Cu3ZrZn2 (P-3m1)

Cu3ZrZn2 was derived from CuZr (Pm-3m) by replacing 66.7% of the Zr by Zn in an ordered pattern.

Method
We optimised the atoms and lattice with plane-wave PBEsol in VASP, keeping the symmetry. For comparison we relaxed it with the machine-learned potential SevenNet-0.

Computing times, on virtual CPUs of a shared server
Method | k-points | One run
PBEsol (VASP) | 9×9×6 | 1.9 min on 1 CPU
SevenNet-0 | n/a | under 1 s on 1 CPU
One run is the wall time to compute the 6-atom cell from scratch, at fixed geometry with those k-points, plus any analysis of its bands, orbitals and charges, which differs between methods.

A machine-learned potential finds that this structure, once disturbed, distorts and gains at least 13 meV per atom. The density of states is a broadened average over interpolated bands, and can be 20% or more from the value at the Fermi level itself.

Properties
Method | Formation energy (eV/atom) | Volume per atom (Å³) | Bulk modulus (GPa) | Density of states within 0.4 eV of E_F (states/eV per atom)
PBEsol | −0.126 | 14.07 | n/a | 0.54
SevenNet-0 | −0.160 | 14.57 | 122 | n/a

It has no band gap in PBEsol, and the states at the Fermi level are mainly Zr d and Cu d.

Stability
At 0 K, SevenNet-0 finds it unstable, with imaginary vibration in a supercell of 48 atoms (down to 51i cm⁻¹).

Structure
The crystal is trigonal (P-3m1). Its primitive cell in POSCAR format:
Cu3ZrZn2
1.0
-2.0786 -2.9396 2.0786
-2.0786 -2.9396 -2.0786
4.6052 -3.2564 0
Cu Zn Zr
3 2 1
Direct
0 0 0
0.3333 0.3333 0.2496
0.6667 0.6667 0.7504
0.6667 0.6667 0.1974
0.3333 0.3333 0.8026
0 0 0.5